Rh2CoNiTi3Al (Amm2)

Rh2CoNiTi3Al was built from Rh2CoNiAl4 (P4/mmm; itself made from NiAl by substitution) by replacing 75% of the Al by Ti in an ordered pattern.

VASP relaxed the cell in PBEsol, with PBE PAW potentials (Al, Ti_sv, Co, Ni, Rh_pv), a 450 eV cutoff, Gaussian smearing of 0.1 eV. A copy was also relaxed with the machine-learned potential PET-OMat-S.

Computing times, on virtual CPUs of a shared server
Method | k-points | One run
PBEsol (VASP) | 6×6×12 | 2.4 min on 6 CPUs
PET-OMat-S | n/a | under 1 s on 1 CPU
One run is the wall time to compute the 8-atom cell from scratch, at fixed geometry with those k-points, plus any analysis of its bands, orbitals and charges, which differs between methods.

The density of states is a broadened average over interpolated bands, and can be 20% or more from the value at the Fermi level itself. In a related crystal, the spin moment per atom still moved on a denser k-mesh. The spins were started parallel, and another order may lie lower.

Orthorhombic, Amm2 (No. 38), with a = 2.998 Å, b = 8.474 Å, c = 8.479 Å
Ti 4e (1/2, 0.251, 0.497), 2b (1/2, 0, 0.250)
Al 2b (1/2, 0, 0.752)
Co 2a (0, 0, 0.998)
Ni 2a (0, 0, 0.512)
Rh 4d (0, 0.250, 0.247)

Formation energy (eV/atom): PBEsol gives −0.625, PET-OMat-S gives −0.623
Spin moment per atom (μB): PBEsol gives 0.14
Volume per atom (Å³): PBEsol gives 13.46, PET-OMat-S gives 13.98
Bulk modulus (GPa): PET-OMat-S gives 163
Density of states within 0.4 eV of E_F (states/eV per atom): PBEsol gives 1.02

It has no band gap in PBEsol.

At 0 K, PET-OMat-S finds no imaginary vibration in a supercell of 16 atoms. Its PBEsol energy of mixing from Rh2CoNiAl4 and Rh2CoNiTi4 in the P4/mmm structure is −8 meV/atom.